Relaxed structures: IrBiS

A uniaxial stress strained IrBiS along [001]. Positive strain is tensile. The atoms and the rest of the lattice relaxed, so that the only stress is the imposed one.

IrBiS (P213), relaxed in HSE06:
{"group": "P2_13", "cell": {"a": 6.145}, "sites": [["Bi", "4a", 0.1288, 0.6288, 0.8712], ["Ir", "4a", 0.0221, 0.0221, 0.0221], ["S", "4a", 0.1166, 0.8834, 0.3834]]}

IrBiS (P213), relaxed in PBEsol:
{"group": "P2_13", "cell": {"a": 6.133}, "sites": [["Bi", "4a", 0.1304, 0.6304, 0.8696], ["Ir", "4a", 0.0256, 0.0256, 0.0256], ["S", "4a", 0.1177, 0.8823, 0.3823]]}

IrBiS (P213), relaxed in r2SCAN+D3(BJ)+SOC:
{"group": "P2_13", "cell": {"a": 6.156}, "sites": [["Bi", "4a", 0.13, 0.63, 0.87], ["Ir", "4a", 0.0228, 0.0228, 0.0228], ["S", "4a", 0.1179, 0.8821, 0.3821]]}

IrBiS (P213), -1.2% uniaxial strain along [001], relaxed in HSE06:
{"group": "P2_12_12_1", "cell": {"a": 6.072, "b": 6.16, "c": 6.161}, "sites": [["Bi", "4a", 0.1275, 0.6296, 0.8705], ["Ir", "4a", 0.0225, 0.0223, 0.0222], ["S", "4a", 0.1155, 0.8826, 0.3831]]}

IrBiS (P213), -1.2% uniaxial strain along [001], relaxed in PBEsol:
{"group": "P2_12_12_1", "cell": {"a": 6.059, "b": 6.149, "c": 6.15}, "sites": [["Bi", "4a", 0.1289, 0.6313, 0.8689], ["Ir", "4a", 0.0259, 0.0258, 0.0259], ["S", "4a", 0.1164, 0.8814, 0.382]]}

IrBiS (P213), -1.2% uniaxial strain along [001], relaxed in r2SCAN:
{"group": "P2_12_12_1", "cell": {"a": 6.111, "b": 6.2, "c": 6.2}, "sites": [["Bi", "4a", 0.1278, 0.6298, 0.8704], ["Ir", "4a", 0.0222, 0.022, 0.0219], ["S", "4a", 0.1163, 0.8818, 0.3824]]}

IrBiS (P213), -1.2% uniaxial strain along [001], relaxed in r2SCAN+D3(BJ)+SOC:
{"group": "P2_12_12_1", "cell": {"a": 6.082, "b": 6.171, "c": 6.172}, "sites": [["Bi", "4a", 0.1287, 0.6309, 0.8694], ["Ir", "4a", 0.0232, 0.0231, 0.023], ["S", "4a", 0.1168, 0.8813, 0.3818]]}

IrBiS (P213), -2.4% uniaxial strain along [001], relaxed in HSE06:
{"group": "P2_12_12_1", "cell": {"a": 5.998, "b": 6.175, "c": 6.177}, "sites": [["Bi", "4a", 0.126, 0.6305, 0.8698], ["Ir", "4a", 0.0229, 0.0225, 0.0225], ["S", "4a", 0.1142, 0.8817, 0.3827]]}

IrBiS (P213), -2.4% uniaxial strain along [001], relaxed in PBEsol:
{"group": "P2_12_12_1", "cell": {"a": 5.986, "b": 6.167, "c": 6.169}, "sites": [["Bi", "4a", 0.1273, 0.6323, 0.8681], ["Ir", "4a", 0.0262, 0.0259, 0.0262], ["S", "4a", 0.115, 0.8805, 0.3816]]}

IrBiS (P213), -2.4% uniaxial strain along [001], relaxed in r2SCAN:
{"group": "P2_12_12_1", "cell": {"a": 6.037, "b": 6.216, "c": 6.218}, "sites": [["Bi", "4a", 0.1264, 0.6307, 0.8697], ["Ir", "4a", 0.0226, 0.0223, 0.022], ["S", "4a", 0.1151, 0.8809, 0.3821]]}

IrBiS (P213), -2.4% uniaxial strain along [001], relaxed in r2SCAN+D3(BJ)+SOC:
{"group": "P2_12_12_1", "cell": {"a": 6.008, "b": 6.186, "c": 6.19}, "sites": [["Bi", "4a", 0.1273, 0.6318, 0.8686], ["Ir", "4a", 0.0235, 0.0233, 0.0232], ["S", "4a", 0.1156, 0.8804, 0.3815]]}

IrBiS (P213), -3.6% uniaxial strain along [001], relaxed in HSE06:
{"group": "P2_12_12_1", "cell": {"a": 5.924, "b": 6.191, "c": 6.195}, "sites": [["Bi", "4a", 0.1244, 0.6315, 0.8689], ["Ir", "4a", 0.0232, 0.0227, 0.0227], ["S", "4a", 0.1127, 0.8808, 0.3823]]}

IrBiS (P213), -3.6% uniaxial strain along [001], relaxed in PBEsol:
{"group": "P2_12_12_1", "cell": {"a": 5.912, "b": 6.184, "c": 6.19}, "sites": [["Bi", "4a", 0.1255, 0.6333, 0.8671], ["Ir", "4a", 0.0264, 0.0259, 0.0265], ["S", "4a", 0.1134, 0.8796, 0.3811]]}

IrBiS (P213), -3.6% uniaxial strain along [001], relaxed in r2SCAN:
{"group": "P2_12_12_1", "cell": {"a": 5.963, "b": 6.231, "c": 6.238}, "sites": [["Bi", "4a", 0.1248, 0.6316, 0.8689], ["Ir", "4a", 0.023, 0.0226, 0.0223], ["S", "4a", 0.1136, 0.8801, 0.3817]]}

IrBiS (P213), -3.6% uniaxial strain along [001], relaxed in r2SCAN+D3(BJ)+SOC:
{"group": "P2_12_12_1", "cell": {"a": 5.934, "b": 6.205, "c": 6.206}, "sites": [["Bi", "4a", 0.1257, 0.6328, 0.8679], ["Ir", "4a", 0.0237, 0.0235, 0.0234], ["S", "4a", 0.1141, 0.8794, 0.3812]]}

IrBiS (P213), -3.6% uniaxial strain along [001], other dimensions held, relaxed in HSE06:
{"group": "P2_12_12_1", "cell": {"a": 5.924, "b": 6.145, "c": 6.145}, "sites": [["Bi", "4a", 0.1253, 0.6313, 0.869], ["Ir", "4a", 0.0237, 0.0233, 0.0235], ["S", "4a", 0.1133, 0.8811, 0.3824]]}

IrBiS (P213), -3.6% uniaxial strain along [001], other dimensions held, relaxed in PBEsol:
{"group": "P2_12_12_1", "cell": {"a": 5.912, "b": 6.133, "c": 6.133}, "sites": [["Bi", "4a", 0.1264, 0.633, 0.8674], ["Ir", "4a", 0.0268, 0.0265, 0.0272], ["S", "4a", 0.1141, 0.88, 0.3814]]}

IrBiS (P213), -3.6% uniaxial strain along [001], other dimensions held, relaxed in r2SCAN:
{"group": "P2_12_12_1", "cell": {"a": 5.963, "b": 6.185, "c": 6.185}, "sites": [["Bi", "4a", 0.1256, 0.6314, 0.869], ["Ir", "4a", 0.0235, 0.0231, 0.0231], ["S", "4a", 0.1142, 0.8804, 0.3818]]}

IrBiS (P213), -3.6% uniaxial strain along [001], other dimensions held, relaxed in r2SCAN+D3(BJ)+SOC:
{"group": "P2_12_12_1", "cell": {"a": 5.934, "b": 6.156, "c": 6.156}, "sites": [["Bi", "4a", 0.1264, 0.6325, 0.8681], ["Ir", "4a", 0.0243, 0.024, 0.0242], ["S", "4a", 0.1146, 0.8799, 0.3813]]}
